Crystal record: SmGd (P63/mmc)

SmGd was derived from SmNd (P63/mmc; itself made from Nd by substitution) by replacing Nd by Gd.

PBEsol: plane-wave DFT (our DFT code), gave the structure
MACE-MPA-0: machine-learned potential, relaxed for itself

Computing times, on virtual CPUs of a shared Intel Xeon (Granite Rapids) server
Method | k-points | One run
PBEsol (our DFT code) | 11×11×3 | 68 s on 2 CPUs
MACE-MPA-0 | n/a | under 1 s on 1 CPU
One run is the wall time to compute the 4-atom cell from scratch, at fixed geometry with those k-points, plus any analysis of its bands, orbitals and charges, which differs between methods.

The density of states is a broadened average over interpolated bands, and can be 20% or more from the value at the Fermi level itself. PBEsol: Without U the 4f levels lie too near the Fermi level. The Fermi velocity is from interpolated bands, which at times puts it 10 to 20% too low. Bulk SmGd was computed with parallel spins. At its relaxed geometry under PBEsol, the lower of two antiparallel starts ends within 15 meV per magnetic atom, so the true order is left open.

Property | PBEsol | MACE-MPA-0
Formation energy (eV/atom) | 0.008 | −0.006
Spin moment per atom (μB) | 7.01 | n/a
Volume per atom (Å³) | 32.54 | 33.15
Bulk modulus (GPa) | n/a | 40
Density of states at E_F (states/eV per atom) | 4.78 | n/a
Mean Fermi velocity (10⁵ m/s) | 0.6 | n/a

It has no band gap in PBEsol, and the states at the Fermi level are mainly Sm f. With 15×15×4 k-points in place of 11×11×3, PBEsol gives a mean Fermi velocity of 0.8 × 10⁵ m/s. Local-orbital LDA in the program PySCF disagrees on the density of states at E_F, giving 2.72 states/eV per atom. All-electron PW91 in the program FLEUR has no result, as it didn't converge within the allowed steps.

At 0 K, MACE-MPA-0 finds no imaginary vibration in a supercell of 64 atoms.

data_SmGd
_symmetry_space_group_name_H-M 'P63/mmc'
_symmetry_Int_Tables_number 194
_cell_length_a 3.589
_cell_length_b 3.589
_cell_length_c 11.67
_cell_angle_alpha 90
_cell_angle_beta 90
_cell_angle_gamma 120
loop_
_atom_site_label
_atom_site_fract_x
_atom_site_fract_y
_atom_site_fract_z
Gd1 0.3333 0.6667 0.25
Sm1 0 0 0